Relaxed structures: HfZr2N3

The Zr and Hf atoms of HfZr2N3 were arranged in different patterns on the sites that they share. All patterns used one cell of 12 atoms with 6 of these sites, and the atoms and the lattice relaxed.

HfZr2N3 (C2/m), C2/m order with 50% unlike pairs, relaxed in PBEsol (VASP):
{"group": "C2/m", "cell": {"a": 16.66, "b": 3.205, "c": 5.552, "beta": 109.44}, "sites": [["Hf", "4i", 0.0832, 0, 0.4161], ["N", "2a", 0, 0, 0], ["N", "2d", 0, 0.5, 0.5], ["N", "4i", 0.1642, 0.5, 0.3371], ["N", "4i", 0.1653, 0, 0.8257], ["Zr", "4i", 0.084, 0.5, 0.9175], ["Zr", "4i", 0.2492, 0, 0.2482]]}

HfZr2N3 (C2/m), relaxed in PBEsol (VASP):
{"group": "C2/m", "cell": {"a": 5.546, "b": 3.204, "c": 7.867, "beta": 90.03}, "sites": [["Hf", "2d", 0, 0.5, 0.5], ["N", "2b", 0, 0.5, 0], ["N", "4i", 0.1666, 0, 0.6598], ["Zr", "4i", 0.1666, 0, 0.1661]]}
